Relaxed structures: ZrGeSeTe3

In ZrGeSeTe3, one Se atom in 6 was replaced by P or Cl. All runs used one cell of 36 atoms, in which the atoms and the lattice relaxed.

ZrGeSeTe3 (Cmc21), relaxed in rVV10 (our DFT code):
{"group": "Cmc2_1", "cell": {"a": 4.01, "b": 16.991, "c": 10.622}, "sites": [["Ge", "4a", 0, 0.2757, 0.6904], ["Se", "4a", 0, 0.2406, 0.9235], ["Te", "4a", 0, 0.1176, 0.2141], ["Te", "4a", 0, 0.3926, 0.2025], ["Te", "4a", 0, 0.4781, 0.9775], ["Zr", "4a", 0, 0.1537, 0.4996]]}

ZrGeSeTe3 (Cmc21), relaxed in LDA (CP2K):
{"group": "Cmc2_1", "cell": {"a": 3.895, "b": 16.658, "c": 10.272}, "sites": [["Ge", "4a", 0, 0.2746, 0.6897], ["Se", "4a", 0, 0.2399, 0.9232], ["Te", "4a", 0, 0.1185, 0.2118], ["Te", "4a", 0, 0.3893, 0.2059], ["Te", "4a", 0, 0.4768, 0.9771], ["Zr", "4a", 0, 0.1544, 0.4998]]}

P substituting for Se in ZrGeSeTe3 (Cmc21), 1 in 6, relaxed in r2SCAN+D3(BJ) (our DFT code):
36
Lattice="-5.8713 -8.4772 -0.0033 5.8713 -8.4772 -0.0033 0 0.0037 10.469" pbc="T T T"
Zr 1.957 -5.821 0.026
Ge -0.011 -12.283 1.998
Ge -1.946 -3.806 2.002
Te -3.914 -6.63 2.099
Te -0.002 -6.629 2.128
Te 3.916 -6.629 2.128
Te -1.967 -10.502 2.216
Te 1.957 -10.495 2.239
Ge 1.957 -3.891 2.173
Te 0.01 -2.025 2.219
Se 0.012 -12.894 4.394
Se -1.969 -4.417 4.397
P 1.957 -4.361 4.467
Te -3.914 -8.852 5.01
Te -0.006 -8.881 5.019
Te 3.92 -8.881 5.019
Zr -2.026 -11.177 5.162
Zr 1.957 -11.126 5.205
Zr 0.069 -2.699 5.165
Ge -1.99 -13.162 7.22
Ge 1.957 -13.137 7.232
Ge 0.033 -4.684 7.223
Te -3.914 -10.274 7.329
Te -0.019 -10.319 7.326
Te 3.934 -10.319 7.326
Te -0.004 -14.916 7.471
Te 1.957 -6.485 7.509
Te -1.953 -6.439 7.474
Se -1.969 -12.537 9.631
Se 1.957 -12.528 9.63
Se 0.012 -4.06 9.634
Te -3.914 -8.043 10.234
Te -0.002 -8.045 10.258
Te 3.916 -8.045 10.258
Zr -0.007 -14.296 10.455
Zr -1.95 -5.819 10.459

P substituting for Se in ZrGeSeTe3 (Cmc21), 1 in 6, relaxed in rVV10 (our DFT code):
36
Lattice="-5.9619 -8.5406 -0.0019 5.9619 -8.5406 -0.0019 0 0.0019 10.5888" pbc="T T T"
Zr 1.987 -5.903 0.022
Ge -0.011 -12.364 2.001
Ge -1.976 -3.823 2.003
Te -3.975 -6.699 2.142
Te -2.001 -10.538 2.238
Te -0.005 -6.706 2.169
Te 3.98 -6.706 2.169
Ge 1.987 -3.92 2.191
Te 0.013 -1.997 2.24
Te 1.987 -10.529 2.261
Se 0.011 -12.97 4.468
Se -1.998 -4.429 4.47
P 1.987 -4.357 4.539
Te -3.975 -8.865 5.062
Te -0.007 -8.899 5.07
Te 3.982 -8.899 5.07
Zr -2.06 -11.222 5.217
Zr 0.073 -2.682 5.219
Zr 1.987 -11.17 5.262
Ge -2.021 -13.27 7.284
Ge 1.987 -13.244 7.296
Ge 0.033 -4.729 7.285
Te -0.021 -10.379 7.429
Te 3.996 -10.379 7.429
Te -3.975 -10.331 7.434
Te -0.005 -15.073 7.552
Te 1.987 -6.579 7.588
Te -1.983 -6.532 7.554
Se -2.001 -12.652 9.769
Se 1.987 -12.642 9.766
Se 0.014 -4.112 9.771
Te -3.975 -8.158 10.345
Te -0.002 -8.162 10.364
Te 3.977 -8.162 10.364
Zr -0.008 -14.442 10.57
Zr -1.98 -5.902 10.571

P substituting for Se in ZrGeSeTe3 (Cmc21), 1 in 6, relaxed in LDA (CP2K):
36
Lattice="-5.7884 -8.3605 0.0005 5.7884 -8.3605 0.0005 0 -0.0009 10.239" pbc="T T T"
Zr 1.929 -5.769 0.023
Ge -0.012 -12.121 1.931
Ge -1.917 -3.761 1.93
Te -1.94 -10.323 2.146
Te -3.859 -6.503 2.108
Te 0.003 -6.502 2.138
Te 3.856 -6.502 2.138
Ge 1.929 -3.842 2.1
Te 0.011 -1.962 2.146
Te 1.929 -10.319 2.169
Se 0.012 -12.711 4.32
Se -1.942 -4.351 4.32
P 1.929 -4.298 4.381
Te -3.859 -8.706 4.895
Te -0.011 -8.733 4.899
Te 3.87 -8.733 4.899
Zr -1.987 -10.99 5.061
Zr 1.929 -10.943 5.097
Zr 0.058 -2.629 5.06
Ge -1.963 -12.975 7.032
Ge 1.929 -12.95 7.049
Ge 0.033 -4.615 7.032
Te -3.859 -10.181 7.227
Te -0.022 -10.22 7.221
Te 3.881 -10.22 7.221
Te -0.005 -14.746 7.283
Te -1.925 -6.386 7.283
Te 1.929 -6.431 7.314
Se -1.943 -12.375 9.441
Se 1.929 -12.366 9.443
Se 0.014 -4.015 9.44
Te -3.859 -7.971 10
Te -0.003 -7.974 10.026
Te 3.862 -7.974 10.026
Zr -0.008 -14.13 10.228
Zr -1.921 -5.77 10.228

Cl substituting for Se in ZrGeSeTe3 (Cmc21), 1 in 6, relaxed in r2SCAN+D3(BJ) (our DFT code):
36
Lattice="-5.8901 -8.3902 0.0027 5.8901 -8.3902 0.0027 0 -0.0034 10.5538" pbc="T T T"
Zr 0 -14.192 0.016
Zr -1.963 -5.801 0.013
Ge 1.963 -3.654 1.74
Ge 0.009 -12.205 2.053
Te -3.927 -6.613 2.119
Te 0.019 -6.585 2.1
Te 3.908 -6.585 2.1
Ge -1.972 -3.815 2.051
Te -1.955 -10.408 2.308
Te 1.963 -10.425 2.3
Te -0.008 -2.018 2.305
Se -0.039 -12.789 4.461
Se -1.924 -4.399 4.458
Cl 1.963 -4.239 4.483
Te 0.003 -8.784 5.041
Te 3.924 -8.784 5.041
Te -3.927 -8.775 5.058
Zr -1.944 -10.98 5.316
Zr 1.963 -11.018 5.296
Zr -0.02 -2.59 5.313
Ge -1.951 -12.996 7.327
Ge 1.963 -13.007 7.336
Ge -0.013 -4.606 7.324
Te -3.927 -10.197 7.4
Te 0.011 -10.18 7.399
Te 3.916 -10.18 7.399
Te 1.963 -6.37 7.52
Te -0.002 -14.778 7.573
Te -1.961 -6.387 7.571
Se -1.963 -12.403 9.732
Se 1.963 -12.411 9.739
Se -0.001 -4.013 9.73
Te -3.927 -8.02 10.318
Te -0.005 -8.036 10.318
Te 3.932 -8.036 10.318
Zr 1.963 -5.83 10.519

Cl substituting for Se in ZrGeSeTe3 (Cmc21), 1 in 6, relaxed in rVV10 (our DFT code):
36
Lattice="-5.9844 -8.4586 -0.0006 5.9844 -8.4586 -0.0006 0 0.0008 10.6683" pbc="T T T"
Zr -0.002 -14.347 0.009
Zr -1.993 -5.888 0.009
Ge 1.995 -3.675 1.731
Ge 0.008 -12.292 2.052
Te 0.022 -6.655 2.14
Te 3.967 -6.655 2.14
Ge -2.003 -3.834 2.053
Te -3.99 -6.688 2.159
Te -1.983 -10.451 2.321
Te 1.995 -10.469 2.311
Te -0.012 -1.993 2.321
Se -0.04 -12.874 4.534
Se -1.955 -4.416 4.535
Cl 1.995 -4.237 4.568
Te -3.99 -8.794 5.097
Te 0.004 -8.806 5.079
Te 3.985 -8.806 5.079
Zr 1.995 -11.066 5.342
Zr -1.972 -11.025 5.363
Zr -0.023 -2.567 5.363
Ge -1.982 -13.112 7.375
Ge 1.995 -13.121 7.388
Ge -0.013 -4.653 7.376
Te -3.99 -10.257 7.495
Te 0.011 -10.244 7.497
Te 3.979 -10.244 7.497
Te -0.002 -14.935 7.644
Te -1.992 -6.477 7.645
Te 1.995 -6.461 7.59
Se -1.993 -12.522 9.856
Se 1.995 -12.532 9.867
Se -0.002 -4.063 9.856
Te -3.99 -8.128 10.414
Te -0.005 -8.146 10.411
Te 3.994 -8.146 10.411
Zr 1.995 -5.916 10.627

Cl substituting for Se in ZrGeSeTe3 (Cmc21), 1 in 6, relaxed in LDA (CP2K):
36
Lattice="-5.8147 -8.2882 -0.0011 5.8147 -8.2882 -0.0011 0 0.0014 10.2986" pbc="T T T"
Zr -0.003 -14.051 0.009
Zr -1.935 -5.762 0.01
Ge 1.938 -3.636 1.683
Ge 0.006 -12.062 1.971
Ge -1.945 -3.774 1.972
Te -3.876 -6.498 2.122
Te 0.019 -6.475 2.102
Te 3.858 -6.475 2.102
Te -1.925 -10.254 2.215
Te 1.938 -10.273 2.203
Te -0.013 -1.965 2.217
Se -0.039 -12.621 4.376
Se -1.899 -4.332 4.377
Cl 1.938 -4.145 4.387
Te -3.876 -8.626 4.913
Te 0.007 -8.643 4.906
Te 3.87 -8.643 4.906
Zr 1.938 -10.85 5.158
Zr -1.92 -10.809 5.173
Zr -0.018 -2.521 5.174
Ge -1.929 -12.826 7.108
Ge 1.938 -12.839 7.12
Ge -0.01 -4.538 7.11
Te -3.876 -10.099 7.268
Te 0.011 -10.095 7.278
Te 3.866 -10.095 7.278
Te 1.938 -6.313 7.3
Te -0.004 -14.617 7.352
Te -1.934 -6.329 7.353
Se -1.939 -12.262 9.516
Se 1.938 -12.273 9.523
Se 0.001 -3.974 9.517
Te -0.004 -7.968 10.042
Te 3.881 -7.968 10.042
Te -3.876 -7.948 10.05
Zr 1.938 -5.789 10.264
